Relaxed structures: Ti3Nb13

In Ti3Nb13, one Nb atom in 26 (site 3 of 7) was replaced by Sc, Sn or Ta. All runs used one cell of 32 atoms, in which the atoms and the lattice relaxed.

Ti3Nb13 (Amm2), relaxed in HISS (doubtful: the cell's symmetry or starting geometry may have kept it from a lower structure):
{"group": "Amm2", "cell": {"a": 6.574, "b": 9.287, "c": 9.281}, "sites": [["Nb", "2a", 0, 0, 0.5039], ["Nb", "2b", 0.5, 0, 0.0019], ["Nb", "2b", 0.5, 0, 0.5073], ["Nb", "4c", 0.249, 0, 0.7543], ["Nb", "4d", 0, 0.2458, 0.7579], ["Nb", "4e", 0.5, 0.2471, 0.7544], ["Nb", "8f", 0.2492, 0.2482, 0.5049], ["Ti", "2a", 0, 0, 0.9993], ["Ti", "4c", 0.2702, 0, 0.2573]]}

Sc substituting for Nb (site 3 of 7) in Ti3Nb13 (Amm2), 1 in 26, relaxed in r2SCAN:
{"group": "Imm2", "cell": {"a": 9.374, "b": 13.217, "c": 9.271}, "sites": [["Nb", "2a", 0, 0, 0.0088], ["Nb", "2b", 0, 0.5, 0.5098], ["Nb", "2b", 0, 0.5, 0.9999], ["Nb", "4c", 0.2463, 0, 0.7536], ["Nb", "4c", 0.2466, 0, 0.2557], ["Nb", "4d", 0, 0.1249, 0.7582], ["Nb", "4d", 0, 0.2499, 0.5075], ["Nb", "4d", 0, 0.3757, 0.7524], ["Nb", "8e", 0.2452, 0.3733, 0.0059], ["Nb", "8e", 0.2463, 0.248, 0.7575], ["Nb", "8e", 0.2496, 0.3761, 0.5066], ["Sc", "2a", 0, 0, 0.4971], ["Ti", "4d", 0, 0.1387, 0.2502], ["Ti", "4d", 0, 0.2514, 0.9977], ["Ti", "4d", 0, 0.3764, 0.2566]]}

Sc substituting for Nb (site 3 of 7) in Ti3Nb13 (Amm2), 1 in 26, relaxed in PBEsol:
{"group": "Imm2", "cell": {"a": 9.272, "b": 13.073, "c": 9.195}, "sites": [["Nb", "2a", 0, 0, 0.0065], ["Nb", "2b", 0, 0.5, 0.002], ["Nb", "2b", 0, 0.5, 0.509], ["Nb", "4c", 0.2472, 0, 0.7535], ["Nb", "4c", 0.2473, 0, 0.2563], ["Nb", "4d", 0, 0.1256, 0.7582], ["Nb", "4d", 0, 0.2491, 0.5066], ["Nb", "4d", 0, 0.3758, 0.753], ["Nb", "8e", 0.2452, 0.3732, 0.0063], ["Nb", "8e", 0.2473, 0.249, 0.757], ["Nb", "8e", 0.2494, 0.3758, 0.506], ["Sc", "2a", 0, 0, 0.4993], ["Ti", "4d", 0, 0.1348, 0.2492], ["Ti", "4d", 0, 0.2513, 0.9988], ["Ti", "4d", 0, 0.3763, 0.257]]}

Sc substituting for Nb (site 3 of 7) in Ti3Nb13 (Amm2), 1 in 26, relaxed in HSE06 (doubtful: the cells may differ in a second way, such as a distortion that only some of them made, so their differences needn't come from the stated change):
{"group": "Imm2", "cell": {"a": 9.305, "b": 13.282, "c": 9.232}, "sites": [["Nb", "2a", 0, 0, 0.9763], ["Nb", "2b", 0, 0.5, 0.0128], ["Nb", "2b", 0, 0.5, 0.4888], ["Nb", "4c", 0.2379, 0, 0.7444], ["Nb", "4c", 0.2385, 0, 0.2475], ["Nb", "4d", 0, 0.1243, 0.2396], ["Nb", "4d", 0, 0.2592, 0.4908], ["Nb", "4d", 0, 0.3753, 0.2498], ["Nb", "8e", 0.2443, 0.2418, 0.2423], ["Nb", "8e", 0.2467, 0.1232, 0.9897], ["Nb", "8e", 0.2484, 0.3722, 0.0001], ["Sc", "2a", 0, 0, 0.5075], ["Ti", "4d", 0, 0.1518, 0.7413], ["Ti", "4d", 0, 0.2544, 0.0023], ["Ti", "4d", 0, 0.3846, 0.7477]]}

Sc substituting for Nb (site 3 of 7) in Ti3Nb13 (Amm2), 1 in 26, relaxed in HISS (doubtful: the cells may differ in a second way, such as a distortion that only some of them made, so their differences needn't come from the stated change):
{"group": "Imm2", "cell": {"a": 9.29, "b": 13.334, "c": 9.239}, "sites": [["Nb", "2a", 0, 0, 0.9744], ["Nb", "2b", 0, 0.5, 0.016], ["Nb", "2b", 0, 0.5, 0.4902], ["Nb", "4c", 0.2359, 0, 0.7448], ["Nb", "4c", 0.2363, 0, 0.2483], ["Nb", "4d", 0, 0.1253, 0.2405], ["Nb", "4d", 0, 0.2638, 0.4899], ["Nb", "4d", 0, 0.3749, 0.2489], ["Nb", "8e", 0.2441, 0.2404, 0.2422], ["Nb", "8e", 0.2446, 0.1231, 0.9875], ["Nb", "8e", 0.2493, 0.1285, 0.5018], ["Sc", "2a", 0, 0, 0.5083], ["Ti", "4d", 0, 0.1521, 0.7391], ["Ti", "4d", 0, 0.2557, 0], ["Ti", "4d", 0, 0.3888, 0.7513]]}

Sn substituting for Nb (site 3 of 7) in Ti3Nb13 (Amm2), 1 in 26, relaxed in r2SCAN:
{"group": "Imm2", "cell": {"a": 9.366, "b": 13.201, "c": 9.271}, "sites": [["Nb", "2a", 0, 0, 0.0014], ["Nb", "2a", 0, 0, 0.5048], ["Nb", "2b", 0, 0.5, 0.0042], ["Nb", "4c", 0.2469, 0.5, 0.7534], ["Nb", "4c", 0.2487, 0.5, 0.2553], ["Nb", "4d", 0, 0.1247, 0.7532], ["Nb", "4d", 0, 0.2513, 0.5067], ["Nb", "4d", 0, 0.373, 0.7591], ["Nb", "8e", 0.244, 0.1276, 0.0065], ["Nb", "8e", 0.2469, 0.1237, 0.5045], ["Nb", "8e", 0.2473, 0.25, 0.7574], ["Sn", "2b", 0, 0.5, 0.499], ["Ti", "4d", 0, 0.1223, 0.2566], ["Ti", "4d", 0, 0.2518, 0.0043], ["Ti", "4d", 0, 0.3704, 0.2491]]}

Sn substituting for Nb (site 3 of 7) in Ti3Nb13 (Amm2), 1 in 26, relaxed in PBEsol:
{"group": "Imm2", "cell": {"a": 9.276, "b": 13.067, "c": 9.179}, "sites": [["Nb", "2a", 0, 0, 0.0047], ["Nb", "2b", 0, 0.5, 0.0021], ["Nb", "2b", 0, 0.5, 0.5062], ["Nb", "4c", 0.2468, 0, 0.7533], ["Nb", "4c", 0.2475, 0, 0.2563], ["Nb", "4d", 0, 0.127, 0.7593], ["Nb", "4d", 0, 0.2481, 0.5064], ["Nb", "4d", 0, 0.3754, 0.7534], ["Nb", "8e", 0.2439, 0.3723, 0.0065], ["Nb", "8e", 0.2477, 0.376, 0.5046], ["Nb", "8e", 0.2482, 0.25, 0.7568], ["Sn", "2a", 0, 0, 0.4987], ["Ti", "4d", 0, 0.1299, 0.2485], ["Ti", "4d", 0, 0.2489, 0.0039], ["Ti", "4d", 0, 0.3776, 0.2571]]}

Sn substituting for Nb (site 3 of 7) in Ti3Nb13 (Amm2), 1 in 26, relaxed in HSE06 (doubtful: the cells may differ in a second way, such as a distortion that only some of them made, so their differences needn't come from the stated change):
{"group": "Imm2", "cell": {"a": 9.262, "b": 13.11, "c": 9.368}, "sites": [["Nb", "2a", 0, 0, 0.9992], ["Nb", "2b", 0, 0.5, 0.0087], ["Nb", "2b", 0, 0.5, 0.5008], ["Nb", "4c", 0.24, 0.5, 0.7553], ["Nb", "4c", 0.25, 0, 0.755], ["Nb", "4d", 0, 0.126, 0.7599], ["Nb", "4d", 0, 0.2427, 0.5036], ["Nb", "4d", 0, 0.3752, 0.756], ["Nb", "8e", 0.24, 0.3752, 0.4989], ["Nb", "8e", 0.2403, 0.3735, 0.0103], ["Nb", "8e", 0.245, 0.2537, 0.7573], ["Sn", "2a", 0, 0, 0.5032], ["Ti", "4d", 0, 0.119, 0.2465], ["Ti", "4d", 0, 0.2415, 0.0076], ["Ti", "4d", 0, 0.3687, 0.2568]]}

Sn substituting for Nb (site 3 of 7) in Ti3Nb13 (Amm2), 1 in 26, relaxed in HISS (doubtful: the cells may differ in a second way, such as a distortion that only some of them made, so their differences needn't come from the stated change):
{"group": "Imm2", "cell": {"a": 9.341, "b": 13.19, "c": 9.243}, "sites": [["Nb", "2a", 0, 0, 0.0065], ["Nb", "2b", 0, 0.5, 0.4997], ["Nb", "2b", 0, 0.5, 0.9979], ["Nb", "4c", 0.2477, 0.5, 0.7503], ["Nb", "4c", 0.2478, 0, 0.7556], ["Nb", "4d", 0, 0.1271, 0.7598], ["Nb", "4d", 0, 0.2506, 0.5072], ["Nb", "4d", 0, 0.374, 0.7518], ["Nb", "8e", 0.2431, 0.373, 0.0085], ["Nb", "8e", 0.2456, 0.2509, 0.7599], ["Nb", "8e", 0.2462, 0.3761, 0.5041], ["Sn", "2a", 0, 0, 0.5013], ["Ti", "4d", 0, 0.13, 0.2504], ["Ti", "4d", 0, 0.2471, 0.0036], ["Ti", "4d", 0, 0.3761, 0.2531]]}

Ta substituting for Nb (site 3 of 7) in Ti3Nb13 (Amm2), 1 in 26, relaxed in r2SCAN:
{"group": "Imm2", "cell": {"a": 9.306, "b": 13.182, "c": 9.308}, "sites": [["Nb", "2a", 0, 0, 0.4919], ["Nb", "2a", 0, 0, 0.9968], ["Nb", "2b", 0, 0.5, 0.9972], ["Nb", "4c", 0.2465, 0.5, 0.2473], ["Nb", "4c", 0.2487, 0.5, 0.7434], ["Nb", "4d", 0, 0.1243, 0.2463], ["Nb", "4d", 0, 0.2517, 0.4943], ["Nb", "4d", 0, 0.3747, 0.2444], ["Nb", "8e", 0.2472, 0.2507, 0.2436], ["Nb", "8e", 0.249, 0.1246, 0.4946], ["Nb", "8e", 0.2493, 0.3748, 0.4959], ["Ta", "2b", 0, 0.5, 0.495], ["Ti", "4d", 0, 0.1215, 0.7419], ["Ti", "4d", 0, 0.2488, 0.9996], ["Ti", "4d", 0, 0.3758, 0.7447]]}

Ta substituting for Nb (site 3 of 7) in Ti3Nb13 (Amm2), 1 in 26, relaxed in PBEsol:
{"group": "Imm2", "cell": {"a": 9.21, "b": 13.057, "c": 9.226}, "sites": [["Nb", "2a", 0, 0, 0.4925], ["Nb", "2a", 0, 0, 0.9962], ["Nb", "2b", 0, 0.5, 0.9968], ["Nb", "4c", 0.2473, 0.5, 0.2469], ["Nb", "4c", 0.2488, 0.5, 0.7436], ["Nb", "4d", 0, 0.1244, 0.2461], ["Nb", "4d", 0, 0.2515, 0.4947], ["Nb", "4d", 0, 0.3746, 0.2443], ["Nb", "8e", 0.2477, 0.2505, 0.2438], ["Nb", "8e", 0.2491, 0.1247, 0.4948], ["Nb", "8e", 0.2497, 0.3747, 0.4956], ["Ta", "2b", 0, 0.5, 0.4948], ["Ti", "4d", 0, 0.1221, 0.7423], ["Ti", "4d", 0, 0.249, 0.9991], ["Ti", "4d", 0, 0.3759, 0.7449]]}

Ta substituting for Nb (site 3 of 7) in Ti3Nb13 (Amm2), 1 in 26, relaxed in HSE06 (doubtful: the cells may differ in a second way, such as a distortion that only some of them made, so their differences needn't come from the stated change):
{"group": "Imm2", "cell": {"a": 9.291, "b": 13.196, "c": 9.254}, "sites": [["Nb", "2a", 0, 0, 0.9894], ["Nb", "2b", 0, 0.5, 0.0049], ["Nb", "2b", 0, 0.5, 0.4821], ["Nb", "4c", 0.2374, 0, 0.2474], ["Nb", "4c", 0.2383, 0, 0.7451], ["Nb", "4d", 0, 0.1255, 0.2427], ["Nb", "4d", 0, 0.2537, 0.4933], ["Nb", "4d", 0, 0.3764, 0.2515], ["Nb", "8e", 0.2438, 0.1253, 0.988], ["Nb", "8e", 0.2439, 0.1249, 0.5011], ["Nb", "8e", 0.2451, 0.243, 0.2421], ["Ta", "2a", 0, 0, 0.5054], ["Ti", "4d", 0, 0.142, 0.7449], ["Ti", "4d", 0, 0.2619, 0.0028], ["Ti", "4d", 0, 0.3882, 0.7395]]}

Ta substituting for Nb (site 3 of 7) in Ti3Nb13 (Amm2), 1 in 26, relaxed in HISS (doubtful: the cells may differ in a second way, such as a distortion that only some of them made, so their differences needn't come from the stated change):
{"group": "Imm2", "cell": {"a": 9.291, "b": 13.255, "c": 9.231}, "sites": [["Nb", "2a", 0, 0, 0.9867], ["Nb", "2b", 0, 0.5, 0.0069], ["Nb", "2b", 0, 0.5, 0.4811], ["Nb", "4c", 0.2359, 0, 0.7455], ["Nb", "4c", 0.236, 0, 0.2479], ["Nb", "4d", 0, 0.1254, 0.243], ["Nb", "4d", 0, 0.2554, 0.4922], ["Nb", "4d", 0, 0.3763, 0.2528], ["Nb", "8e", 0.2428, 0.1254, 0.9867], ["Nb", "8e", 0.2434, 0.1251, 0.5019], ["Nb", "8e", 0.2442, 0.2415, 0.2416], ["Ta", "2a", 0, 0, 0.5074], ["Ti", "4d", 0, 0.1468, 0.7445], ["Ti", "4d", 0, 0.2632, 0.0035], ["Ti", "4d", 0, 0.3894, 0.7396]]}
